Relaxed structures: V3Cr

In V3Cr, one V atom in 24 (next to 4 Cr and 4 V) was replaced by Zr or Ta. All runs used one cell of 32 atoms, in which the atoms and the lattice relaxed.

Zr substituting for V (next to 4 Cr and 4 V) in V3Cr (Fm-3m), 1 in 24, relaxed in r2SCAN (VASP):
{"group": "F-43m", "cell": {"a": 11.833}, "sites": [["Cr", "16e", 0.1238, 0.1238, 0.6238], ["Cr", "16e", 0.13, 0.13, 0.13], ["V", "4b", 0, 0, 0.5], ["V", "4c", 0.25, 0.25, 0.25], ["V", "4d", 0.25, 0.25, 0.75], ["V", "16e", 0.124, 0.124, 0.376], ["V", "16e", 0.1291, 0.1291, 0.8709], ["V", "24f", 0, 0, 0.254], ["V", "24g", 0.0006, 0.25, 0.25], ["Zr", "4a", 0, 0, 0]]}

Zr substituting for V (next to 4 Cr and 4 V) in V3Cr (Fm-3m), 1 in 24, relaxed in PBEsol (VASP):
{"group": "F-43m", "cell": {"a": 11.741}, "sites": [["Cr", "16e", 0.124, 0.124, 0.624], ["Cr", "16e", 0.1295, 0.1295, 0.1295], ["V", "4b", 0, 0, 0.5], ["V", "4c", 0.25, 0.25, 0.25], ["V", "4d", 0.25, 0.25, 0.75], ["V", "16e", 0.1241, 0.1241, 0.3759], ["V", "16e", 0.1288, 0.1288, 0.8712], ["V", "24f", 0, 0, 0.2539], ["V", "24g", 0.0004, 0.25, 0.25], ["Zr", "4a", 0, 0, 0]]}

Ta substituting for V (next to 4 Cr and 4 V) in V3Cr (Fm-3m), 1 in 24, relaxed in r2SCAN (VASP):
{"group": "F-43m", "cell": {"a": 11.804}, "sites": [["Cr", "16e", 0.1241, 0.1241, 0.6241], ["Cr", "16e", 0.1278, 0.1278, 0.1278], ["Ta", "4a", 0, 0, 0], ["V", "4b", 0, 0, 0.5], ["V", "4c", 0.25, 0.25, 0.25], ["V", "4d", 0.25, 0.25, 0.75], ["V", "16e", 0.1242, 0.1242, 0.3758], ["V", "16e", 0.1281, 0.1281, 0.8719], ["V", "24f", 0, 0, 0.2522], ["V", "24g", 0.0008, 0.25, 0.25]]}

Ta substituting for V (next to 4 Cr and 4 V) in V3Cr (Fm-3m), 1 in 24, relaxed in PBEsol (VASP):
{"group": "F-43m", "cell": {"a": 11.716}, "sites": [["Cr", "16e", 0.1243, 0.1243, 0.6243], ["Cr", "16e", 0.1276, 0.1276, 0.1276], ["Ta", "4a", 0, 0, 0], ["V", "4b", 0, 0, 0.5], ["V", "4c", 0.25, 0.25, 0.25], ["V", "4d", 0.25, 0.25, 0.75], ["V", "16e", 0.1243, 0.1243, 0.3757], ["V", "16e", 0.1279, 0.1279, 0.8721], ["V", "24f", 0, 0, 0.2522], ["V", "24g", 0.0005, 0.25, 0.25]]}
